Ti5Al2CN2 (R-3m)

The starting structure is a calculated one, made by putting other elements into a structure from the Materials Project or the Crystallography Open Database and relaxing it with the learned potential PET-OMat.

r2SCAN: meta-GGA DFT (our DFT code), gave the structure
HSE06: hybrid DFT (our DFT code), at the r2SCAN geometry
MACE-MPA-0: machine-learned potential, relaxed for itself

Computing times, on virtual CPUs of a shared AMD EPYC server
Method | k-points | One run
r2SCAN (our DFT code) | 12×12×12 | 2 min on 1 CPU
r2SCAN (VASP) | 12×12×12 | not given
rMS-RPBEl (VASP) | 12×12×12 | not given
r2SCAN+SOC (our DFT code) | 12×12×12 | 74 s on 4 CPUs
HSE06 (our DFT code) | 11×11×11 | 54 s on 16 CPUs
MACE-MPA-0 | n/a | under 1 s on 1 CPU
PBEsol+DMFT (w2dynamics) | 12×12×12 | not given
One run is the wall time to compute the 10-atom cell from scratch, at fixed geometry with those k-points, plus any analysis of its bands, orbitals and charges, which differs between methods. DMFT's k-points and times are for primitive cells, which can have fewer atoms, and one run covers its bands and all the iterations of its loop.

The formation energy's elemental references include diamond-cubic C. HSE06 tends to make a metal's bands too wide and its moments too large, so a GGA is often nearer to measurement. The density of states is a broadened average over interpolated bands, and can be 20% or more from the value at the Fermi level itself.

The crystal is trigonal, R-3m (No. 166, hexagonal axes), with a = 3.017 Å, c = 48.155 Å. Its sites are C 3b (0, 0, 1/2); N 6c (0, 0, 0.3592); Al 6c (0, 0, 0.0952); Ti 3a (0, 0, 0), 6c (0, 0, 0.1907), 6c (0, 0, 0.2845).

Formation energy (eV/atom): r2SCAN gives −1.239, MACE-MPA-0 gives −1.128
Volume per atom (Å³): r2SCAN gives 12.65, MACE-MPA-0 gives 12.67
Bulk modulus (GPa): MACE-MPA-0 gives 163
Density of states at E_F (states/eV per atom): r2SCAN gives 0.44, HSE06 gives 0.33

It has no band gap in r2SCAN, and the states at the Fermi level are mainly Ti d. It has none in HSE06 either. Dynamical mean-field theory (PBEsol+DMFT in w2dynamics; U = 4.6 eV and J = 0.57 eV on Ti d; a static U of 6 eV on N p) describes the paramagnet at 600 K. Such results depend on U and J, and some true Mott insulators stay metals. The paramagnet is a Fermi liquid. It has a mass enhancement of 1.2 and no large unscreened d moment.

At 0 K, MACE-MPA-0 finds no imaginary vibration in a supercell of 40 atoms.